Crystal record: LiHf2Ti (P4/mmm)

LiHf2Ti was derived from MgZr2Ti (P4/mmm) by replacing Zr by Hf, then replacing Mg by Hg, then replacing Hg by Li.

Method
The geometry is from r2SCAN (our DFT code, 500 eV cutoff) under symmetry constraints. Single-point runs followed with RPA@r2SCAN (VASP). Values from the hybrid HSE06 (our DFT code) and PBEsol (our DFT code) follow a separate relaxation.

Computing times, on virtual CPUs of a shared AMD EPYC server
Method | k-points | One run
r2SCAN (our DFT code) | 12×12×4 | 34 s on 1 CPU
r2SCAN (VASP) | 12×12×4 | not given
PBEsol (our DFT code) | 12×12×4 | 25 s on 1 CPU
TASK (VASP) | 12×12×4 | not given
r2SCAN (our DFT code, second run) | 12×12×4 | 27 s on 1 CPU
HSE06 (our DFT code) | 10×10×3 | 45 s on 2 CPUs
HISS (our DFT code) | 10×10×3 | 50 s on 2 CPUs
RPA@r2SCAN (VASP) | n/a | not given
One run is the wall time to compute the 4-atom cell from scratch, at fixed geometry with those k-points, plus any analysis of its bands, orbitals and charges, which differs between methods. The RPA's time for a cell covers about twenty starts of its program, on the primitive cell and several k-meshes, which count as one run.

The RPA's numerical error is about 5 meV per atom in a crystal with a clear gap and 15 in one without, or at times three times that, so it doesn't resolve smaller differences. HSE06 tends to make a metal's bands too wide and its moments too large, so a GGA is often nearer to measurement. The density of states is a broadened average over interpolated bands, and can be 20% or more from the value at the Fermi level itself.

Structure
The crystal is tetragonal (P4/mmm). Its primitive cell in extended XYZ format, in Å:
4
Lattice="3.0754 0 0 0 3.0754 0 0 0 8.3961" pbc="T T T"
Li 0 0 0
Ti 0 0 4.198
Hf 1.538 1.538 2.213
Hf 1.538 1.538 6.184

Properties
Formation energy (eV/atom): r2SCAN gives 0.177, HSE06 gives 0.182, PBEsol gives 0.154, RPA@r2SCAN gives 0.186
Volume per atom (Å³): r2SCAN gives 19.85, HSE06 gives 19.99, PBEsol gives 19.26
Bulk modulus (GPa): HSE06 gives 61, PBEsol gives 58
Density of states at E_F (states/eV per atom): r2SCAN gives 0.91, HSE06 gives 0.54, PBEsol gives 0.97
Shear modulus (GPa): HSE06 gives 45, PBEsol gives 37
Debye temperature from elasticity (K): HSE06 gives 277, PBEsol gives 250

It has no band gap in r2SCAN, and the states at the Fermi level are mainly Hf d and Ti d. It has none in HSE06 or HISS either.

Stability
At 0 K, r2SCAN finds no imaginary vibration at the zone centre. In r2SCAN it is unstable against its elements.